Relaxed structures: HgZn5Se2Te4

The amount of Bi in HgZn5Se2Te4 was varied, by putting it in place of one Se atom (next to 4 Zn) in cells of 36 and 24 atoms. In each cell the atoms and the lattice relaxed.

Bi substituting for Se (next to 4 Zn) in HgZn5Se2Te4 (P3), 16.7% Bi, relaxed in r2SCAN (VASP):
{"group": "R3", "cell": {"a": 12.835, "c": 21.219}, "sites": [["Bi", "3a", 0, 0, 0.9573], ["Hg", "9b", 0.003, 0.3343, 0.507], ["Se", "3a", 0, 0, 0.2909], ["Se", "3a", 0, 0, 0.6238], ["Se", "9b", 0.0006, 0.3377, 0.9667], ["Te", "9b", 0.0009, 0.6668, 0.2904], ["Te", "9b", 0.2144, 0.1137, 0.4558], ["Te", "9b", 0.2161, 0.1154, 0.786], ["Te", "9b", 0.2168, 0.1148, 0.1247], ["Zn", "3a", 0, 0, 0.1738], ["Zn", "3a", 0, 0, 0.5072], ["Zn", "3a", 0, 0, 0.8338], ["Zn", "9b", 0.0001, 0.6656, 0.1666], ["Zn", "9b", 0.2118, 0.4418, 0.6659], ["Zn", "9b", 0.2149, 0.1023, 0.33], ["Zn", "9b", 0.2169, 0.104, 0.6612]]}

Bi substituting for Se (next to 4 Zn) in HgZn5Se2Te4 (P3), 16.7% Bi, relaxed in PBEsol (VASP):
{"group": "R3", "cell": {"a": 12.746, "c": 21.06}, "sites": [["Bi", "3a", 0, 0, 0.2907], ["Hg", "9b", 0.0026, 0.3342, 0.8402], ["Se", "3a", 0, 0, 0.6245], ["Se", "3a", 0, 0, 0.9575], ["Se", "9b", 0.0007, 0.3378, 0.2997], ["Te", "9b", 0.0003, 0.6674, 0.9573], ["Te", "9b", 0.2144, 0.1135, 0.7892], ["Te", "9b", 0.2163, 0.1151, 0.1193], ["Te", "9b", 0.2167, 0.1149, 0.458], ["Zn", "3a", 0, 0, 0.167], ["Zn", "3a", 0, 0, 0.5074], ["Zn", "3a", 0, 0, 0.8408], ["Zn", "9b", 0, 0.6653, 0.5], ["Zn", "9b", 0.2115, 0.4415, 0.9992], ["Zn", "9b", 0.2151, 0.1023, 0.6633], ["Zn", "9b", 0.2171, 0.1044, 0.9944]]}

Bi substituting for Se (next to 4 Zn) in HgZn5Se2Te4 (P3), 25% Bi, relaxed in r2SCAN (VASP):
24
Lattice="3.7053 -6.4178 0 -7.4107 0 0 0 0 -14.2545" pbc="T T T"
Te -4.835 -4.267 -11.598
Te -1.297 -2.054 -11.598
Te -4.983 -0.097 -11.598
Zn 0 0 -10.663
Hg 0 -4.279 -10.507
Zn -3.705 -2.139 -10.541
Se -3.705 -2.139 -8.052
Te 0 0 -8.047
Se 0 -4.279 -7.835
Zn -4.971 -4.182 -7.223
Zn -1.303 -2.214 -7.223
Zn -4.841 -0.022 -7.223
Te -4.836 -4.264 -4.57
Te -1.3 -2.056 -4.57
Te -4.98 -0.098 -4.57
Zn 0 0 -3.599
Zn -3.705 -2.139 -3.543
Hg 0 -4.279 -3.436
Bi -3.705 -2.139 -0.923
Te 0 0 -0.934
Se 0 -4.279 -0.727
Zn -1.187 -6.34 -0.001
Zn 2.378 -4.276 -0.001
Zn -1.192 -2.22 -0.001

Bi substituting for Se (next to 4 Zn) in HgZn5Se2Te4 (P3), 25% Bi, relaxed in PBEsol (VASP):
24
Lattice="3.6777 -6.37 0 -7.3554 0 0 0 0 -14.1575" pbc="T T T"
Te -4.801 -4.236 -11.525
Te -1.286 -2.04 -11.525
Te -4.945 -0.094 -11.525
Zn 0 0 -10.584
Zn -3.678 -2.123 -10.467
Hg 0 -4.247 -10.435
Se -3.678 -2.123 -7.993
Te 0 0 -7.986
Se 0 -4.247 -7.784
Zn -4.933 -4.151 -7.17
Zn -1.294 -2.197 -7.17
Zn -4.806 -0.022 -7.17
Te -4.799 -4.232 -4.537
Te -1.29 -2.04 -4.537
Te -4.943 -0.097 -4.537
Zn 0 0 -3.56
Zn -3.678 -2.123 -3.513
Hg 0 -4.247 -3.421
Bi -3.678 -2.123 -0.91
Te 0 0 -0.922
Se 0 -4.247 -0.742
Zn -1.18 -6.286 -0.008
Zn 2.357 -4.249 -0.008
Zn -1.176 -2.205 -0.008
